Relaxed structures: SnSiO4

One point defect at a time was put into SnSiO4: O vacancy (4-fold site); Si-on-Sn antisite; Li interstitial. The perfect cell has 24 atoms. Its lattice was held, and the atoms relaxed.

A neutral Si-on-Sn antisite in SnSiO4 (Cmmm), 24-atom cell, relaxed in PBEsol (VASP):
{"group": "Imm2", "cell": {"a": 6.275, "b": 11.826, "c": 6.437}, "sites": [["O", "2a", 0, 0, 0.1706], ["O", "2a", 0, 0, 0.8023], ["O", "2b", 0, 0.5, 0.1743], ["O", "2b", 0, 0.5, 0.8187], ["O", "4d", 0, 0.2549, 0.1713], ["O", "4d", 0, 0.2584, 0.8211], ["O", "8e", 0.1992, 0.109, 0.4996], ["O", "8e", 0.2195, 0.3727, 0.4924], ["Si", "2a", 0, 0, 0.5246], ["Si", "4d", 0, 0.1235, 0.0005], ["Si", "4d", 0, 0.3799, 0.9962], ["Sn", "2b", 0, 0.5, 0.4971], ["Sn", "4d", 0, 0.2442, 0.4958]]}
